Crystal record: Nb2TiTa5 (Imm2)

Nb2TiTa5 was modelled from Nb2WMo5 (Imm2; itself made from Mo by substitution) by replacing Mo by Ta, then replacing W by Ti.

Method
Structure relaxed by r2SCAN in our DFT code. Also run on that structure: the hybrid HSE06 (our DFT code). Relaxed separately: PBEsol (our DFT code) and the machine-learned potential MACE-MPA-0.

Computing times, on virtual CPUs of a shared AMD EPYC server
Method | k-points | One run
r2SCAN (our DFT code) | 12×12×12 | 3.7 min on 2 CPUs
r2SCAN (VASP) | 12×12×12 | not given
PBEsol (our DFT code) | 12×12×12 | 3.5 min on 1 CPU
r2SCAN+rVV10 (our DFT code) | 12×12×12 | 3.5 min on 2 CPUs
HSE06 (our DFT code) | 10×10×10 | 3 min on 16 CPUs
MACE-MPA-0 | n/a | under 1 s on 1 CPU
One run is the wall time to compute the 8-atom cell from scratch, at fixed geometry with those k-points, plus any analysis of its bands, orbitals and charges, which differs between methods.

HSE06 tends to make a metal's bands too wide and its moments too large, so a GGA is often nearer to measurement. The density of states is a broadened average over interpolated bands, and can be 20% or more from the value at the Fermi level itself.

Properties
Property | Method and value
Formation energy (eV/atom) | r2SCAN gives 0.025, PBEsol gives 0.020, MACE-MPA-0 gives 0.020
Volume per atom (Å³) | r2SCAN gives 17.91, PBEsol gives 17.46, MACE-MPA-0 gives 18.11
Bulk modulus (GPa) | MACE-MPA-0 gives 170
Density of states at E_F (states/eV per atom) | r2SCAN gives 1.32, HSE06 gives 1.04, PBEsol gives 1.44

It has no band gap in r2SCAN, and the states at the Fermi level are mainly Ta d and Nb d. It has none in HSE06 either.

Stability
At 0 K, MACE-MPA-0 finds no imaginary vibration in a supercell of 64 atoms. In r2SCAN it is unstable against its elements.

Structure
{"space_group": "Imm2 (No. 44)", "abc_angstrom": [3.306, 4.642, 18.667], "angles": [90, 90, 90], "sites": [["Nb", "2a", 0, 0, 0.0025], ["Nb", "2b", 0.5, 0, 0.1246], ["Ta", "2a", 0, 0, 0.4961], ["Ta", "2b", 0.5, 0, 0.3699], ["Ta", "2a", 0, 0, 0.2479], ["Ta", "2a", 0, 0, 0.7536], ["Ta", "2b", 0, 0.5, 0.1248], ["Ti", "2b", 0, 0.5, 0.3807]]}